Relaxed structures: HfRuP

One point defect at a time was put into HfRuP: P vacancy (next to 6 Hf and 3 Ru); O interstitial. The perfect cell has 27 atoms. Its lattice was held, and the atoms relaxed.

HfRuP (P31m), relaxed in r2SCAN (VASP):
{"group": "P31m", "cell": {"a": 6.395, "c": 3.771}, "sites": [["Hf", "3c", 0, 0.4164, 0.4995], ["P", "1a", 0, 0, 0.5007], ["P", "2b", "1/3", "2/3", 0.9993], ["Ru", "3c", 0, 0.7532, 0.0008]]}

HfRuP (P31m), relaxed in PBEsol (VASP):
{"group": "P31m", "cell": {"a": 6.368, "c": 3.744}, "sites": [["Hf", "3c", 0, 0.584, 0.5004], ["P", "1a", 0, 0, 0.4993], ["P", "2b", "1/3", "2/3", 0.0007], ["Ru", "3c", 0, 0.2458, 0.9994]]}

A neutral P vacancy (next to 6 Hf and 3 Ru) in HfRuP (P31m), 27-atom cell, relaxed in r2SCAN (VASP):
{"group": "R3", "cell": {"a": 11.077, "c": 11.313}, "sites": [["Hf", "9b", 0.0447, 0.8609, 0.8498], ["Hf", "9b", 0.0481, 0.8613, 0.4949], ["Hf", "9b", 0.062, 0.8675, 0.1533], ["P", "3a", 0, 0, 0.3199], ["P", "3a", 0, 0, 0.6722], ["P", "9b", 0.0076, 0.6701, 0.3334], ["P", "9b", 0.0181, 0.3348, 0.5032], ["Ru", "9b", 0.1623, 0.4077, 0.6832], ["Ru", "9b", 0.1655, 0.4142, 0.9866], ["Ru", "9b", 0.1672, 0.4168, 0.3316]]}

A neutral P vacancy (next to 6 Hf and 3 Ru) in HfRuP (P31m), 27-atom cell, relaxed in PBEsol (VASP):
{"group": "R3", "cell": {"a": 11.03, "c": 11.233}, "sites": [["Hf", "9b", 0.0488, 0.8604, 0.8299], ["Hf", "9b", 0.0488, 0.863, 0.1817], ["Hf", "9b", 0.0593, 0.8663, 0.4872], ["P", "3a", 0, 0, 0.0059], ["P", "3a", 0, 0, 0.6557], ["P", "9b", 0.0022, 0.3475, 0.5014], ["P", "9b", 0.0065, 0.6702, 0.6667], ["Ru", "9b", 0.1624, 0.4081, 0.0123], ["Ru", "9b", 0.1638, 0.4139, 0.3235], ["Ru", "9b", 0.1664, 0.4163, 0.6657]]}

A neutral O interstitial in HfRuP (P31m), 27-atom cell, relaxed in r2SCAN (VASP):
28
Lattice="6.3951 0 3.7709 -3.1975 5.5383 3.7709 -3.1975 -5.5383 3.7709" pbc="T T T"
P -0.2 0.139 2
Ru 1.59 0.019 3.498
P -0.134 -3.655 3.718
Ru -0.845 -1.359 3.742
P 3.208 1.842 3.773
P 0.001 3.672 3.876
Ru -0.842 1.344 4.066
Hf 1.31 -2.28 5.538
P -0.069 -0.166 5.623
Hf 3.643 -0.112 5.605
Hf 1.35 2.22 5.634
Hf -2.028 3.289 5.631
Hf -1.834 -3.166 5.713
Hf -2.858 -0.095 5.701
Hf 4.607 2.898 5.755
Ru -0.885 1.365 7.164
Ru 1.511 -0.026 7.373
P 0.014 3.731 7.389
Ru 2.425 4.14 7.449
P 3.171 -1.878 7.524
Ru -0.822 -1.394 7.571
P 3.112 1.78 7.58
Ru 2.415 -4.214 7.689
Ru -4.813 0.022 7.882
O -0.908 1.493 9.221
Hf -2.439 0.048 9.381
Hf 1.141 2.168 9.363
P 0.64 -0.387 9.534

A neutral O interstitial in HfRuP (P31m), 27-atom cell, relaxed in PBEsol (VASP):
28
Lattice="6.3682 0 3.7443 -3.1841 5.5151 3.7443 -3.1841 -5.5151 3.7443" pbc="T T T"
P -0.189 0.114 1.971
Ru 1.566 0.015 3.524
P -0.129 -3.649 3.691
Ru -0.843 -1.36 3.726
P 3.189 1.833 3.742
P 0 3.659 3.841
Ru -0.834 1.335 4.004
Hf 1.297 -2.284 5.513
P -0.036 -0.149 5.573
Hf 3.638 -0.098 5.575
Hf 1.348 2.228 5.596
Hf -2.004 3.272 5.591
Hf -1.844 -3.169 5.669
Hf -2.824 -0.089 5.652
Hf 4.588 2.913 5.699
Ru -0.874 1.355 7.124
Ru 1.512 -0.029 7.349
P 0.006 3.714 7.349
Ru 2.407 4.129 7.423
P 3.155 -1.871 7.471
Ru -0.807 -1.378 7.523
P 3.109 1.776 7.523
Ru 2.407 -4.199 7.608
Ru -4.799 0.015 7.793
O -0.899 1.473 9.163
Hf -2.448 0.043 9.316
Hf 1.146 2.168 9.293
P 0.571 -0.377 9.456
